Relaxed structures: Ga2TeSe

One point defect at a time was put into Ga2TeSe: Ga vacancy (next to 1 Ga and 3 Te); Se-on-Ga antisite (next to 1 Ga and 3 Te). The perfect cell has 32 atoms. Its lattice was held, and the atoms relaxed.

Ga2TeSe (P-3m1), relaxed in PBE+D3(BJ) (GPAW):
{"group": "P-3m1", "cell": {"a": 3.934, "c": 16.26}, "sites": [["Ga", "2d", "1/3", "2/3", 0.6851], ["Ga", "2d", "1/3", "2/3", 0.8354], ["Se", "2d", "1/3", "2/3", 0.0966], ["Te", "2d", "1/3", "2/3", 0.3977]]}

A neutral Ga vacancy (next to 1 Ga and 3 Te) in Ga2TeSe (P-3m1), 32-atom cell, spin-polarized, relaxed in PBE+D3(BJ) (GPAW):
31
Lattice="6.8131 0 -3.9336 -6.8131 0 -3.9336 0 16.2601 0" pbc="T T T"
Se 1.155 1.547 -5.905
Ga -1.119 2.664 -5.905
Ga -1.098 5.116 -5.905
Te 1.162 6.478 -5.905
Te -1.047 9.742 -5.905
Ga 1.263 10.994 -5.905
Ga 0.928 13.424 -5.905
Se -1.264 14.711 -5.905
Te 2.517 9.739 -3.976
Ga 4.697 11.147 -3.966
Ga -2.474 13.565 -4.007
Se -4.847 14.477 -4.033
Se -2.272 1.561 -3.944
Se 4.541 1.561 -3.932
Ga -4.54 2.678 -3.941
Ga 2.273 2.678 -3.936
Ga -4.524 5.135 -3.943
Ga 2.29 5.135 -3.934
Te -2.238 6.457 -3.934
Te 4.575 6.457 -3.942
Te -4.296 9.739 -3.9
Ga -2.116 11.147 -3.911
Ga 4.339 13.565 -3.87
Se 1.966 14.477 -3.844
Se 1.148 1.551 -1.972
Ga -1.126 2.651 -1.972
Ga -1.11 5.099 -1.972
Te 1.14 6.483 -1.972
Te -0.211 10.832 -1.972
Ga 0.648 13.426 -1.972
Se -1.484 14.741 -1.972

A neutral Se-on-Ga antisite (next to 1 Ga and 3 Te) in Ga2TeSe (P-3m1), 32-atom cell, relaxed in PBE+D3(BJ) (GPAW):
32
Lattice="6.8131 0 -3.9336 -6.8131 0 -3.9336 0 16.2601 0" pbc="T T T"
Se 1.104 1.565 -5.863
Te 1.046 6.378 -5.872
Se -1.16 14.728 -5.871
Ga -1.193 2.609 -5.813
Ga -1.224 5.045 -5.76
Te -1.203 9.798 -5.796
Ga 1.122 13.63 -5.809
Ga 1.071 11.182 -5.566
Te 2.854 9.238 -4.956
Se -2.325 1.496 -3.853
Se 4.515 1.565 -3.894
Ga -4.568 2.666 -3.9
Ga 2.236 2.661 -3.886
Ga -4.573 5.117 -3.925
Ga 2.24 5.104 -3.893
Te -4.709 10.026 -3.937
Ga -2.278 13.576 -3.934
Ga 4.459 13.63 -3.883
Se -4.573 14.661 -3.906
Se 2.249 14.866 -3.908
Te 4.551 6.378 -3.848
Te -2.327 6.507 -3.85
Ga -2.328 11.15 -3.848
Ga 4.274 11.182 -3.717
Se 1.46 11.35 -2.541
Te 1.12 6.499 -1.952
Ga 1.14 13.693 -1.987
Se 1.102 1.549 -1.921
Ga -1.163 2.666 -1.934
Ga -1.138 5.117 -1.942
Se -1.154 14.661 -1.933
Te -1.06 10.026 -1.83
